Relaxed structures: FeSi

Films of FeSi with (001) faces were cut to different thicknesses. Each has the bulk's composition, and bare surfaces. The in-plane lattice was held at the bulk's, and all atoms relaxed.

The (001) surface of FeSi (P213), 4.5 Å film, relaxed in PBE (GPAW) (doubtful):
8
Lattice="4.464 0 0 0 4.464 0 0 0 16.2446" pbc="T T F"
Si 0.706 1.116 6.691
Si 3.758 3.348 6.693
Fe 2.948 1.116 7.294
Fe 1.516 3.348 7.295
Fe 3.748 3.348 8.949
Fe 0.716 1.116 8.951
Si 2.938 1.116 9.553
Si 1.526 3.348 9.552

The (001) surface of FeSi (P213), 6.7 Å film, relaxed in PBE (GPAW) (doubtful):
12
Lattice="4.464 0 0 0 4.464 0 0 0 18.4766" pbc="T T F"
Si 3.745 2.838 6.639
Fe 2.901 0.617 6.681
Si 0.68 0.711 7.283
Fe 1.564 2.886 7.517
Si 2.915 1.565 8.83
Fe 3.867 3.863 8.779
Si 1.549 3.797 9.646
Fe 0.597 1.631 9.698
Fe 2.9 0.654 10.96
Si 3.784 2.943 11.194
Si 0.719 0.606 11.837
Fe 1.563 2.849 11.796

The (001) surface of FeSi (P213), 8.9 Å film, relaxed in PBE (GPAW) (doubtful):
16
Lattice="4.464 0 0 0 4.464 0 0 0 20.7086" pbc="T T F"
Si 3.745 2.826 6.636
Fe 2.905 0.602 6.678
Si 0.684 0.693 7.274
Fe 1.562 2.858 7.52
Si 2.936 1.548 8.824
Fe 3.867 3.845 8.776
Si 1.541 3.768 9.637
Fe 0.617 1.617 9.743
Fe 2.849 0.615 10.966
Si 3.773 2.928 11.072
Si 0.704 0.684 11.885
Fe 1.635 2.851 11.933
Fe 3.794 3.838 13.189
Si 2.916 1.539 13.435
Fe 0.673 1.63 14.031
Si 1.513 3.87 14.073

The (001) surface of FeSi (P213), 11.2 Å film, relaxed in PBE (GPAW) (doubtful):
20
Lattice="4.464 0 0 0 4.464 0 0 0 22.9406" pbc="T T F"
Si 3.742 2.839 6.637
Fe 2.901 0.613 6.676
Si 0.679 0.706 7.272
Fe 1.558 2.87 7.518
Si 2.935 1.557 8.819
Fe 3.865 3.856 8.781
Si 1.539 3.771 9.636
Fe 0.611 1.631 9.746
Fe 2.846 0.624 10.965
Si 3.756 2.942 11.066
Si 0.708 0.71 11.874
Fe 1.618 2.856 11.976
Fe 3.853 3.863 13.194
Si 2.925 1.539 13.305
Si 1.529 3.789 14.122
Fe 0.599 1.624 14.16
Fe 2.906 0.638 15.423
Si 3.785 2.938 15.669
Si 0.722 0.607 16.304
Fe 1.563 2.845 16.264
